Relaxed structures: GaSnTe

Sheets with different numbers of (0001) layers were taken from layered GaSnTe, stacked as in the bulk. Indices refer to the conventional cell of the ordered crystal (R-3m). Each sheet stands free in vacuum, and its atoms and in-plane lattice relaxed.

GaSnTe (R-3m), relaxed in rVV10 (our DFT code):
{"group": "R-3m", "cell": {"a": 4.396, "c": 36.335}, "sites": [["Ga", "6c", 0, 0, 0.2439], ["Sn", "6c", 0, 0, 0.3176], ["Te", "6c", 0, 0, 0.1218]]}

GaSnTe (R-3m), relaxed in vdW-DF3-opt1 (Quantum ESPRESSO):
{"group": "R-3m", "cell": {"a": 4.299, "c": 35.863}, "sites": [["Ga", "6c", 0, 0, 0.2442], ["Sn", "6c", 0, 0, 0.3173], ["Te", "6c", 0, 0, 0.122]]}

GaSnTe (R-3m), relaxed in LDA (SIESTA):
{"group": "R-3m", "cell": {"a": 4.279, "c": 35.495}, "sites": [["Ga", "6c", 0, 0, 0.2442], ["Sn", "6c", 0, 0, 0.3174], ["Te", "6c", 0, 0, 0.122]]}

A sheet of GaSnTe (R-3m), 1 layer, relaxed in r2SCAN+D3(BJ) (our DFT code):
6
Lattice="4.2963 0 0 -2.1482 3.7207 0 0 0 21.8532" pbc="T T F"
Te 0 0 6.603
Ga 0 2.48 7.755
Sn 0 2.48 10.364
Sn 2.148 1.24 11.489
Ga 2.148 1.24 14.098
Te 0 0 15.25

A sheet of GaSnTe (R-3m), 1 layer, relaxed in rVV10 (our DFT code):
6
Lattice="4.392 0 0 -2.196 3.8036 0 0 0 21.8532" pbc="T T F"
Te 0 0 6.515
Ga 0 2.536 7.689
Sn 0 2.536 10.359
Sn 2.196 1.268 11.494
Ga 2.196 1.268 14.164
Te 0 0 15.338

A sheet of GaSnTe (R-3m), 1 layer, relaxed in vdW-DF3-opt1 (Quantum ESPRESSO):
6
Lattice="4.2977 0 0 -2.1489 3.722 0 0 0 21.8532" pbc="T T F"
Te 0 0 6.571
Ga 0 2.481 7.742
Sn 0 2.481 10.359
Sn 2.149 1.241 11.495
Ga 2.149 1.241 14.111
Te 0 0 15.282

A sheet of GaSnTe (R-3m), 1 layer, relaxed in LDA (SIESTA):
6
Lattice="4.2725 0 0 -2.1362 3.7001 0 0 0 21.8532" pbc="T T F"
Te 0 0 6.61
Ga 0 2.467 7.771
Sn 0 2.467 10.365
Sn 2.136 1.233 11.488
Ga 2.136 1.233 14.082
Te 0 0 15.244

A sheet of GaSnTe (R-3m), 2 layers, relaxed in r2SCAN+D3(BJ) (our DFT code):
12
Lattice="4.298 0 0 -2.149 3.7222 0 0 0 33.964" pbc="T T F"
Te 0 0 6.626
Ga 0 2.481 7.778
Sn 0 2.481 10.386
Sn 2.149 1.241 11.503
Ga 2.149 1.241 14.109
Te 0 0 15.262
Te 2.149 1.241 18.702
Ga 0 0 19.855
Sn 0 0 22.461
Sn 0 2.481 23.578
Ga 0 2.481 26.186
Te 2.149 1.241 27.338

A sheet of GaSnTe (R-3m), 2 layers, relaxed in rVV10 (our DFT code):
12
Lattice="4.392 0 0 -2.196 3.8036 0 0 0 33.964" pbc="T T F"
Te 0 0 6.516
Ga 0 2.536 7.686
Sn 0 2.536 10.36
Sn 2.196 1.268 11.504
Ga 2.196 1.268 14.179
Te 0 0 15.359
Te 2.196 1.268 18.605
Ga 0 0 19.785
Sn 0 0 22.46
Sn 0 2.536 23.604
Ga 0 2.536 26.278
Te 2.196 1.268 27.448

A sheet of GaSnTe (R-3m), 2 layers, relaxed in vdW-DF3-opt1 (Quantum ESPRESSO):
12
Lattice="4.2936 0 0 -2.1468 3.7183 0 0 0 33.964" pbc="T T F"
Te 0 0 6.62
Ga 0 2.479 7.792
Sn 0 2.479 10.412
Sn 2.147 1.239 11.565
Ga 2.147 1.239 14.188
Te 0 0 15.369
Te 2.147 1.239 18.595
Ga 0 0 19.776
Sn 0 0 22.399
Sn 0 2.479 23.552
Ga 0 2.479 26.172
Te 2.147 1.239 27.344

A sheet of GaSnTe (R-3m), 2 layers, relaxed in LDA (SIESTA):
12
Lattice="4.2739 0 0 -2.1369 3.7013 0 0 0 33.964" pbc="T T F"
Te 0 0 6.74
Ga 0 2.468 7.9
Sn 0 2.468 10.496
Sn 2.137 1.234 11.625
Ga 2.137 1.234 14.224
Te 0 0 15.394
Te 2.137 1.234 18.57
Ga 0 0 19.74
Sn 0 0 22.339
Sn 0 2.468 23.468
Ga 0 2.468 26.064
Te 2.137 1.234 27.224
